Relaxed structures: Sb2Se3

Biaxial strain was applied to Sb2Se3 in the (100) plane. Positive strain is tensile. The atoms and the rest of the lattice relaxed, so that the only stress is the imposed one.

Sb2Se3 (Pnma), -0.75% biaxial strain in the (100) plane, relaxed in r2SCAN+D3(BJ) (VASP):
{"group": "Pnma", "cell": {"a": 12.096, "b": 3.955, "c": 11.447}, "sites": [["Sb", "4c", 0.0294, 0.25, 0.3302], ["Sb", "4c", 0.1449, 0.75, 0.0386], ["Se", "4c", 0.0517, 0.25, 0.869], ["Se", "4c", 0.1285, 0.75, 0.4484], ["Se", "4c", 0.2107, 0.25, 0.1954]]}

Sb2Se3 (Pnma), -0.75% biaxial strain in the (100) plane, relaxed in rev-vdW-DF2 (VASP):
{"group": "Pnma", "cell": {"a": 11.995, "b": 3.991, "c": 11.351}, "sites": [["Sb", "4c", 0.0224, 0.25, 0.3307], ["Sb", "4c", 0.1489, 0.75, 0.0405], ["Se", "4c", 0.0537, 0.25, 0.8656], ["Se", "4c", 0.1298, 0.75, 0.4494], ["Se", "4c", 0.2148, 0.25, 0.1993]]}

Sb2Se3 (Pnma), -1.5% biaxial strain in the (100) plane, relaxed in r2SCAN+D3(BJ) (VASP):
{"group": "Pnma", "cell": {"a": 12.199, "b": 3.926, "c": 11.36}, "sites": [["Sb", "4c", 0.0298, 0.25, 0.3311], ["Sb", "4c", 0.1447, 0.75, 0.0386], ["Se", "4c", 0.0503, 0.25, 0.8676], ["Se", "4c", 0.1291, 0.75, 0.4508], ["Se", "4c", 0.2108, 0.25, 0.1965]]}

Sb2Se3 (Pnma), -1.5% biaxial strain in the (100) plane, relaxed in rev-vdW-DF2 (VASP):
{"group": "Pnma", "cell": {"a": 12.102, "b": 3.961, "c": 11.265}, "sites": [["Sb", "4c", 0.0231, 0.25, 0.3315], ["Sb", "4c", 0.1487, 0.75, 0.0406], ["Se", "4c", 0.0523, 0.25, 0.8645], ["Se", "4c", 0.1306, 0.75, 0.4516], ["Se", "4c", 0.2149, 0.25, 0.2005]]}

Sb2Se3 (Pnma), -2.25% biaxial strain in the (100) plane, relaxed in r2SCAN+D3(BJ) (VASP):
{"group": "Pnma", "cell": {"a": 12.317, "b": 3.896, "c": 11.274}, "sites": [["Sb", "4c", 0.0305, 0.25, 0.3321], ["Sb", "4c", 0.1444, 0.75, 0.0387], ["Se", "4c", 0.0488, 0.25, 0.8664], ["Se", "4c", 0.1297, 0.75, 0.4534], ["Se", "4c", 0.2109, 0.25, 0.1976]]}

Sb2Se3 (Pnma), -2.25% biaxial strain in the (100) plane, relaxed in rev-vdW-DF2 (VASP):
{"group": "Pnma", "cell": {"a": 12.23, "b": 3.931, "c": 11.179}, "sites": [["Sb", "4c", 0.0244, 0.25, 0.3322], ["Sb", "4c", 0.1484, 0.75, 0.0404], ["Se", "4c", 0.0507, 0.25, 0.8636], ["Se", "4c", 0.1314, 0.75, 0.4542], ["Se", "4c", 0.215, 0.25, 0.2015]]}

Sb2Se3 (Pnma), -2.25% biaxial strain in the (100) plane, other dimensions held, relaxed in r2SCAN+D3(BJ) (VASP):
{"group": "Pnma", "cell": {"a": 12.003, "b": 3.896, "c": 11.274}, "sites": [["Sb", "4c", 0.0264, 0.25, 0.331], ["Sb", "4c", 0.1475, 0.75, 0.0395], ["Se", "4c", 0.0515, 0.25, 0.867], ["Se", "4c", 0.1297, 0.75, 0.4509], ["Se", "4c", 0.2134, 0.25, 0.1989]]}

Sb2Se3 (Pnma), -2.25% biaxial strain in the (100) plane, other dimensions held, relaxed in rev-vdW-DF2 (VASP):
{"group": "Pnma", "cell": {"a": 11.897, "b": 3.931, "c": 11.179}, "sites": [["Sb", "4c", 0.019, 0.25, 0.3311], ["Sb", "4c", 0.1519, 0.75, 0.0413], ["Se", "4c", 0.0537, 0.25, 0.8645], ["Se", "4c", 0.1311, 0.75, 0.4509], ["Se", "4c", 0.2173, 0.25, 0.203]]}
